Relaxed structures: MoCo5

Films of MoCo5 with (10-10) faces were cut to different thicknesses. Each has the bulk's composition, and bare surfaces. Indices refer to the conventional cell of the ordered crystal (P-62m). On the hexagonal axes of the simpler crystal in which Co and Mo aren't told apart, (10-10) is of the type {11-20}. The in-plane lattice was held at the bulk's, and all atoms relaxed.

MoCo5 (P-62m), spin-polarized, relaxed in r2SCAN+rVV10 (doubtful):
{"group": "P-62m", "cell": {"a": 4.361, "c": 4.082}, "sites": [["Co", "2c", "1/3", "2/3", 0], ["Co", "3g", 0, 0.65, 0.5], ["Mo", "1a", 0, 0, 0]]}

The (10-10) surface of MoCo5 (P-62m), 3.8 Å film, spin-polarized, relaxed in r2SCAN:
6
Lattice="4.3735 0 0 0 4.1015 0 0 0 15.6405" pbc="T T F"
Co 0.031 0 6.552
Co 2.932 2.051 6.591
Mo 2.23 0 7.82
Co 0.592 2.051 7.82
Co 2.932 2.051 9.05
Co 0.031 0 9.088

The (10-10) surface of MoCo5 (P-62m), 3.8 Å film, spin-polarized, relaxed in PBEsol:
6
Lattice="4.347 0 0 0 3.9807 0 0 0 15.6405" pbc="T T F"
Co 4.327 0 6.617
Co 2.964 1.99 6.619
Mo 2.15 0 7.82
Co 0.657 1.99 7.82
Co 4.327 0 9.024
Co 2.964 1.99 9.021

The (10-10) surface of MoCo5 (P-62m), 3.8 Å film, spin-polarized, relaxed in r2SCAN+rVV10:
6
Lattice="4.3613 0 0 0 4.0826 0 0 0 15.6405" pbc="T T F"
Co 0.038 0 6.55
Co 2.916 2.041 6.586
Mo 2.229 0 7.82
Co 0.586 2.041 7.82
Co 0.038 0 9.091
Co 2.916 2.041 9.054

The (10-10) surface of MoCo5 (P-62m), 7.5 Å film, spin-polarized, relaxed in r2SCAN:
12
Lattice="4.3735 0 0 0 4.1015 0 0 0 19.4046" pbc="T T F"
Co 4.368 0 6.582
Co 2.935 2.051 6.619
Mo 2.198 0 7.84
Co 0.633 2.051 7.759
Co 0.01 0 9.07
Co 2.976 2.051 9.152
Co 2.197 0 10.334
Co 0.789 2.051 10.253
Mo 0.011 0 11.565
Co 2.819 2.051 11.646
Co 2.182 0 12.822
Co 0.748 2.051 12.785

The (10-10) surface of MoCo5 (P-62m), 7.5 Å film, spin-polarized, relaxed in PBEsol:
12
Lattice="4.347 0 0 0 3.9807 0 0 0 19.4046" pbc="T T F"
Co 4.337 0 6.602
Co 2.95 1.99 6.639
Mo 2.165 0 7.847
Co 0.667 1.99 7.772
Co 4.329 0 9.071
Co 2.94 1.99 9.176
Co 0.766 1.99 10.228
Co 2.156 0 10.334
Mo 4.338 0 11.558
Co 2.841 1.99 11.633
Co 2.163 0 12.803
Co 0.777 1.99 12.765

The (10-10) surface of MoCo5 (P-62m), 7.5 Å film, spin-polarized, relaxed in r2SCAN+rVV10:
12
Lattice="4.3613 0 0 0 4.0826 0 0 0 19.4046" pbc="T T F"
Co 0.001 0 6.575
Co 2.921 2.041 6.613
Mo 2.198 0 7.846
Co 0.624 2.041 7.764
Co 0.014 0 9.072
Co 2.964 2.041 9.154
Co 2.194 0 10.333
Co 0.784 2.041 10.25
Mo 0.018 0 11.559
Co 2.805 2.041 11.64
Co 2.182 0 12.829
Co 0.741 2.041 12.791

The (10-10) surface of MoCo5 (P-62m), 11.3 Å film, spin-polarized, relaxed in r2SCAN (doubtful):
18
Lattice="4.3735 0 0 0 4.1015 0 0 0 23.1686" pbc="T T F"
Co 4.36 0 6.574
Co 2.944 2.051 6.617
Co 0.634 2.051 7.747
Mo 2.186 0 7.828
Co 0.003 0 9.049
Co 2.971 2.051 9.139
Co 2.192 0 10.314
Co 0.773 2.051 10.252
Mo 0.013 0 11.584
Co 2.847 2.051 11.584
Co 2.192 0 12.855
Co 0.773 2.051 12.917
Co 2.971 2.051 14.03
Co 0.003 0 14.12
Mo 2.186 0 15.341
Co 0.634 2.051 15.422
Co 4.36 0 16.595
Co 2.944 2.051 16.551

The (10-10) surface of MoCo5 (P-62m), 11.3 Å film, spin-polarized, relaxed in PBEsol:
18
Lattice="4.347 0 0 0 3.9807 0 0 0 23.1686" pbc="T T F"
Co 0.003 0 6.598
Co 2.942 1.99 6.631
Mo 2.17 0 7.845
Co 0.66 1.99 7.778
Co 4.337 0 9.065
Co 2.937 1.99 9.166
Co 2.169 0 10.321
Co 0.764 1.99 10.26
Mo 4.346 0 11.584
Co 2.815 1.99 11.584
Co 2.169 0 12.848
Co 0.764 1.99 12.908
Co 2.937 1.99 14.003
Co 4.337 0 14.103
Mo 2.17 0 15.323
Co 0.66 1.99 15.391
Co 2.942 1.99 16.538
Co 0.003 0 16.57

The (10-10) surface of MoCo5 (P-62m), 11.3 Å film, spin-polarized, relaxed in r2SCAN+rVV10 (doubtful):
18
Lattice="4.3613 0 0 0 4.0826 0 0 0 23.1686" pbc="T T F"
Co 4.355 0 6.574
Co 2.927 2.041 6.618
Mo 2.186 0 7.837
Co 0.626 2.041 7.758
Co 0.006 0 9.056
Co 2.961 2.041 9.146
Co 2.188 0 10.318
Co 0.77 2.041 10.254
Mo 0.014 0 11.584
Co 2.839 2.041 11.584
Co 2.188 0 12.851
Co 0.77 2.041 12.914
Co 2.961 2.041 14.023
Co 0.006 0 14.113
Mo 2.186 0 15.331
Co 0.626 2.041 15.411
Co 4.355 0 16.595
Co 2.927 2.041 16.551

The (10-10) surface of MoCo5 (P-62m), 15.1 Å film, spin-polarized, relaxed in r2SCAN (doubtful):
24
Lattice="4.3735 0 0 0 4.1015 0 0 0 26.9326" pbc="T T F"
Co 4.364 0 6.559
Co 2.942 2.051 6.605
Co 0.633 2.051 7.736
Mo 2.189 0 7.817
Co 0.004 0 9.035
Co 2.97 2.051 9.13
Co 0.776 2.051 10.24
Co 2.192 0 10.306
Mo 0.005 0 11.564
Co 2.846 2.051 11.589
Co 2.186 0 12.838
Co 0.759 2.051 12.896
Co 2.946 2.051 14.037
Co 0 0 14.095
Co 0.659 2.051 15.344
Mo 2.192 0 15.369
Co 0.005 0 16.627
Co 2.963 2.051 16.692
Co 0.784 2.051 17.802
Co 2.19 0 17.897
Mo 0.003 0 19.116
Co 2.82 2.051 19.196
Co 0.756 2.051 20.328
Co 2.177 0 20.374

The (10-10) surface of MoCo5 (P-62m), 15.1 Å film, spin-polarized, relaxed in PBEsol:
24
Lattice="4.347 0 0 0 3.9807 0 0 0 26.9326" pbc="T T F"
Co 0.005 0 6.596
Co 2.94 1.99 6.63
Mo 2.171 0 7.841
Co 0.66 1.99 7.776
Co 4.339 0 9.061
Co 2.939 1.99 9.167
Co 2.172 0 10.322
Co 0.765 1.99 10.259
Mo 4.347 0 11.581
Co 2.817 1.99 11.591
Co 2.169 0 12.843
Co 0.759 1.99 12.902
Co 2.932 1.99 14.031
Co 4.342 0 14.09
Co 0.644 1.99 15.342
Mo 2.173 0 15.351
Co 4.346 0 16.61
Co 2.938 1.99 16.674
Co 0.766 1.99 17.765
Co 2.165 0 17.872
Mo 4.344 0 19.091
Co 2.834 1.99 19.157
Co 2.179 0 20.336
Co 0.766 1.99 20.303

The (10-10) surface of MoCo5 (P-62m), 15.1 Å film, spin-polarized, relaxed in r2SCAN+rVV10 (doubtful):
24
Lattice="4.3613 0 0 0 4.0826 0 0 0 26.9326" pbc="T T F"
Co 4.357 0 6.564
Co 2.926 2.041 6.61
Mo 2.188 0 7.831
Co 0.625 2.041 7.752
Co 0.006 0 9.047
Co 2.96 2.041 9.142
Co 0.774 2.041 10.247
Co 2.187 0 10.314
Mo 0.006 0 11.567
Co 2.837 2.041 11.592
Co 2.182 0 12.839
Co 0.758 2.041 12.897
Co 2.939 2.041 14.036
Co 0.002 0 14.093
Co 0.657 2.041 15.34
Mo 2.187 0 15.366
Co 0.006 0 16.618
Co 2.955 2.041 16.686
Co 0.779 2.041 17.791
Co 2.186 0 17.886
Mo 0.008 0 19.102
Co 2.806 2.041 19.181
Co 0.745 2.041 20.322
Co 2.176 0 20.369
